Relaxed structures: Cd4S3Se

In Cd4S3Se, one Cd atom in 16 (next to 4 S) was replaced by Al or Mn. All runs used one cell of 32 atoms, in which the atoms and the lattice relaxed.

Al substituting for Cd (next to 4 S) in Cd4S3Se (Pmm2), 1 in 16, relaxed in r2SCAN:
{"group": "Fmm2", "cell": {"a": 16.774, "b": 16.799, "c": 11.837}, "sites": [["Al", "4a", 0, 0, 0.2511], ["Cd", "4a", 0, 0, 0.7532], ["Cd", "8b", 0.25, 0.25, 0.2399], ["Cd", "8c", 0, 0.2482, 0.2435], ["Cd", "8d", 0.2482, 0, 0.2509], ["Cd", "16e", 0.1226, 0.1211, 0.501], ["Cd", "16e", 0.1254, 0.1192, 0.0051], ["S", "8c", 0, 0.1107, 0.1372], ["S", "8c", 0, 0.1239, 0.6266], ["S", "8d", 0.1124, 0, 0.3622], ["S", "8d", 0.1267, 0, 0.874], ["S", "16e", 0.2483, 0.1218, 0.6234], ["Se", "16e", 0.1251, 0.2487, 0.8772]]}

Al substituting for Cd (next to 4 S) in Cd4S3Se (Pmm2), 1 in 16, relaxed in PBE:
{"group": "Fmm2", "cell": {"a": 16.921, "b": 16.944, "c": 11.948}, "sites": [["Al", "4a", 0, 0, 0.2512], ["Cd", "4a", 0, 0, 0.753], ["Cd", "8b", 0.25, 0.25, 0.24], ["Cd", "8c", 0, 0.2483, 0.2445], ["Cd", "8d", 0.2483, 0, 0.25], ["Cd", "16e", 0.1223, 0.1213, 0.501], ["Cd", "16e", 0.1257, 0.1188, 0.0052], ["S", "8c", 0, 0.1108, 0.1372], ["S", "8c", 0, 0.124, 0.6268], ["S", "8d", 0.1126, 0, 0.3623], ["S", "8d", 0.1267, 0, 0.8737], ["S", "16e", 0.2482, 0.122, 0.6232], ["Se", "16e", 0.1253, 0.2485, 0.8773]]}

Mn substituting for Cd (next to 4 S) in Cd4S3Se (Pmm2), 1 in 16, spin-polarized, relaxed in r2SCAN:
{"group": "Fmm2", "cell": {"a": 16.751, "b": 16.767, "c": 11.827}, "sites": [["Cd", "4a", 0, 0, 0.7528], ["Cd", "8b", 0.25, 0.25, 0.2406], ["Cd", "8c", 0, 0.2486, 0.2406], ["Cd", "8d", 0.2485, 0, 0.2535], ["Cd", "16e", 0.124, 0.1205, 0.0047], ["Cd", "16e", 0.1244, 0.1201, 0.5012], ["Mn", "4a", 0, 0, 0.2522], ["S", "8c", 0, 0.1174, 0.1306], ["S", "8c", 0, 0.123, 0.6253], ["S", "8d", 0.1197, 0, 0.3693], ["S", "8d", 0.1256, 0, 0.8746], ["S", "16e", 0.2495, 0.1221, 0.6244], ["Se", "16e", 0.1249, 0.2495, 0.8761]]}

Mn substituting for Cd (next to 4 S) in Cd4S3Se (Pmm2), 1 in 16, spin-polarized, relaxed in PBE:
{"group": "Fmm2", "cell": {"a": 16.881, "b": 16.899, "c": 11.927}, "sites": [["Cd", "4a", 0, 0, 0.7526], ["Cd", "8b", 0.25, 0.25, 0.2407], ["Cd", "8c", 0, 0.2483, 0.2409], ["Cd", "8d", 0.2482, 0, 0.2533], ["Cd", "16e", 0.1239, 0.1202, 0.0051], ["Cd", "16e", 0.1242, 0.1199, 0.5009], ["Mn", "4a", 0, 0, 0.2521], ["S", "8c", 0, 0.1163, 0.1317], ["S", "8c", 0, 0.1231, 0.6253], ["S", "8d", 0.1186, 0, 0.3681], ["S", "8d", 0.1257, 0, 0.8745], ["S", "16e", 0.2494, 0.1221, 0.6243], ["Se", "16e", 0.1249, 0.2493, 0.8763]]}
